Relaxed structures: Co4LiGaGe2

In Co4LiGaGe2, every Co atom was replaced by Ru or Rh. Each began in the structure of Co4LiGaGe2, and the atoms and the lattice relaxed within its symmetry.

Co4LiGaGe2 (P4/mmm), relaxed in r2SCAN (VASP):
{"group": "P4/mmm", "cell": {"a": 3.987, "c": 5.605}, "sites": [["Co", "4i", 0, 0.5, 0.2536], ["Ga", "1d", 0.5, 0.5, 0.5], ["Ge", "1b", 0, 0, 0.5], ["Ge", "1c", 0.5, 0.5, 0], ["Li", "1a", 0, 0, 0]]}

Co4LiGaGe2 (P4/mmm), relaxed in PBEsol (GPAW):
{"group": "P4/mmm", "cell": {"a": 3.996, "c": 5.611}, "sites": [["Co", "4i", 0, 0.5, 0.2526], ["Ga", "1d", 0.5, 0.5, 0.5], ["Ge", "1b", 0, 0, 0.5], ["Ge", "1c", 0.5, 0.5, 0], ["Li", "1a", 0, 0, 0]]}

Co4LiGaGe2 (P4/mmm), relaxed in vdW-DF3-opt2 (Quantum ESPRESSO):
{"group": "P4/mmm", "cell": {"a": 3.997, "c": 5.609}, "sites": [["Co", "4i", 0, 0.5, 0.253], ["Ga", "1d", 0.5, 0.5, 0.5], ["Ge", "1b", 0, 0, 0.5], ["Ge", "1c", 0.5, 0.5, 0], ["Li", "1a", 0, 0, 0]]}

Ru4LiGaGe2 (P4/mmm), relaxed in PBEsol (GPAW):
{"group": "P4/mmm", "cell": {"a": 4.202, "c": 5.904}, "sites": [["Ga", "1d", 0.5, 0.5, 0.5], ["Ge", "1b", 0, 0, 0.5], ["Ge", "1c", 0.5, 0.5, 0], ["Li", "1a", 0, 0, 0], ["Ru", "4i", 0, 0.5, 0.2524]]}

Ru4LiGaGe2 (P4/mmm), relaxed in vdW-DF3-opt2 (Quantum ESPRESSO):
{"group": "P4/mmm", "cell": {"a": 4.218, "c": 5.926}, "sites": [["Ga", "1d", 0.5, 0.5, 0.5], ["Ge", "1b", 0, 0, 0.5], ["Ge", "1c", 0.5, 0.5, 0], ["Li", "1a", 0, 0, 0], ["Ru", "4i", 0, 0.5, 0.2525]]}

Rh4LiGaGe2 (P4/mmm), relaxed in PBEsol (GPAW):
{"group": "P4/mmm", "cell": {"a": 4.212, "c": 5.954}, "sites": [["Ga", "1d", 0.5, 0.5, 0.5], ["Ge", "1b", 0, 0, 0.5], ["Ge", "1c", 0.5, 0.5, 0], ["Li", "1a", 0, 0, 0], ["Rh", "4i", 0, 0.5, 0.2527]]}

Rh4LiGaGe2 (P4/mmm), relaxed in vdW-DF3-opt2 (Quantum ESPRESSO):
{"group": "P4/mmm", "cell": {"a": 4.223, "c": 5.975}, "sites": [["Ga", "1d", 0.5, 0.5, 0.5], ["Ge", "1b", 0, 0, 0.5], ["Ge", "1c", 0.5, 0.5, 0], ["Li", "1a", 0, 0, 0], ["Rh", "4i", 0, 0.5, 0.2519]]}

Rh4LiGaGe2 (P4/mmm), held on the lattice of Co4LiGaGe2, relaxed in r2SCAN (VASP):
{"group": "P4/mmm", "cell": {"a": 3.987, "c": 5.606}, "sites": [["Ga", "1d", 0.5, 0.5, 0.5], ["Ge", "1b", 0, 0, 0.5], ["Ge", "1c", 0.5, 0.5, 0], ["Li", "1a", 0, 0, 0], ["Rh", "4i", 0, 0.5, 0.2483]]}

Rh4LiGaGe2 (P4/mmm), held on the lattice of Co4LiGaGe2, relaxed in PBEsol (GPAW):
{"group": "P4/mmm", "cell": {"a": 3.996, "c": 5.611}, "sites": [["Ga", "1d", 0.5, 0.5, 0.5], ["Ge", "1b", 0, 0, 0.5], ["Ge", "1c", 0.5, 0.5, 0], ["Li", "1a", 0, 0, 0], ["Rh", "4i", 0, 0.5, 0.248]]}

Rh4LiGaGe2 (P4/mmm), held on the lattice of Co4LiGaGe2, relaxed in vdW-DF3-opt2 (Quantum ESPRESSO):
{"group": "P4/mmm", "cell": {"a": 3.997, "c": 5.609}, "sites": [["Ga", "1d", 0.5, 0.5, 0.5], ["Ge", "1b", 0, 0, 0.5], ["Ge", "1c", 0.5, 0.5, 0], ["Li", "1a", 0, 0, 0], ["Rh", "4i", 0, 0.5, 0.2478]]}
